Relaxed structures: Cd4As3P5

In Cd4As3P5, every Cd atom was replaced by Zn or Hg. Each began in the structure of Cd4As3P5, and the atoms and the lattice relaxed within its symmetry.

Zn4As3P5 (P1), relaxed in PBEsol (GPAW):
12
Lattice="9.3759 -0.0352 -0.0044 -0.019 5.1918 0.0017 -0.0024 0.0016 5.1169" pbc="T T T"
Zn 1.351 4.73 0.07
P 3.429 0.325 0.862
As 8.059 2.172 0.873
P 4.64 3.914 1.708
P 9.334 3.866 1.758
Zn 3.319 2.07 2.443
Zn 8 0.406 2.611
P 5.917 4.758 3.339
As 1.301 2.982 3.433
P 0.02 1.281 4.314
As 4.713 1.272 4.271
Zn 6.044 3.173 5.08

Zn4As3P5 (P1), relaxed in r2SCAN (VASP):
12
Lattice="9.4009 -0.0368 -0.0037 -0.0199 5.2113 0.0017 -0.002 0.0016 5.1381" pbc="T T T"
Zn 1.349 4.748 0.07
P 3.449 0.318 0.861
As 8.089 2.189 0.874
P 4.653 3.943 1.719
P 9.359 3.868 1.77
Zn 3.334 2.077 2.453
Zn 8.025 0.406 2.626
P 5.921 4.781 3.35
As 1.296 2.986 3.441
P 0.02 1.301 4.338
As 4.725 1.262 4.291
Zn 6.054 3.178 5.102

Hg4As3P5 (P1), relaxed in PBEsol (GPAW):
12
Lattice="10.0131 -0.0371 -0.0135 -0.0201 5.5259 0.0001 -0.0073 0 5.2965" pbc="T T T"
Hg 1.491 5.007 0.109
P 3.773 0.297 0.833
As 8.72 2.322 0.84
P 9.914 4.03 1.83
P 4.908 4.227 1.786
Hg 3.482 2.134 2.549
Hg 8.471 0.452 2.738
P 6.183 5.115 3.386
As 1.274 3.151 3.496
As 5.087 1.288 4.468
P 0.062 1.443 4.478
Hg 6.549 3.466 5.265

Hg4As3P5 (P1), relaxed in r2SCAN (VASP):
12
Lattice="10.0489 -0.0366 -0.0112 -0.0198 5.5648 0.0003 -0.0061 0.0003 5.3109" pbc="T T T"
Hg 1.508 5.034 0.124
P 3.808 0.285 0.825
As 8.764 2.349 0.84
P 9.943 4.047 1.84
P 4.924 4.267 1.792
Hg 3.468 2.115 2.559
Hg 8.492 0.466 2.768
P 6.186 5.162 3.385
As 1.264 3.17 3.498
As 5.11 1.288 4.48
P 0.069 1.471 4.495
Hg 6.6 3.517 5.275

Zn4As3P5 (P1), held on the lattice of Cd4As3P5, relaxed in HSE06 (VASP):
12
Lattice="10.1088 -0.041 -0.0061 -0.0224 5.5401 -0.0006 -0.0033 -0.0006 5.3504" pbc="T T T"
Zn 1.402 5.051 0.077
P 3.769 0.311 0.888
As 8.761 2.358 0.867
P 10.052 4.055 1.838
P 4.991 4.247 1.809
Zn 3.631 2.197 2.594
Zn 8.682 0.427 2.727
As 1.323 3.145 3.547
P 6.311 5.109 3.47
As 5.093 1.276 4.49
P 0.031 1.439 4.516
Zn 6.454 3.374 5.32

Zn4As3P5 (P1), held on the lattice of Cd4As3P5, relaxed in PBEsol (GPAW):
12
Lattice="10.0147 -0.0435 -0.007 -0.0238 5.4862 -0.0005 -0.0038 -0.0006 5.3105" pbc="T T T"
Zn 1.39 5.008 0.082
P 3.699 0.318 0.888
As 8.646 2.318 0.873
P 9.956 4.041 1.816
P 4.941 4.176 1.781
Zn 3.595 2.178 2.56
Zn 8.596 0.41 2.712
As 1.342 3.126 3.533
P 6.283 5.045 3.453
As 5.047 1.292 4.444
P 0.03 1.394 4.474
Zn 6.398 3.346 5.281

Zn4As3P5 (P1), held on the lattice of Cd4As3P5, relaxed in r2SCAN (VASP):
12
Lattice="10.0998 -0.0464 -0.0051 -0.0254 5.5337 -0.0007 -0.0028 -0.0008 5.3472" pbc="T T T"
Zn 1.384 5.057 0.078
P 3.749 0.306 0.893
As 8.733 2.35 0.872
P 10.039 4.058 1.831
P 4.979 4.225 1.801
Zn 3.635 2.18 2.591
Zn 8.686 0.414 2.732
As 1.339 3.144 3.546
P 6.318 5.096 3.473
As 5.094 1.284 4.483
P 0.032 1.428 4.507
Zn 6.441 3.378 5.321
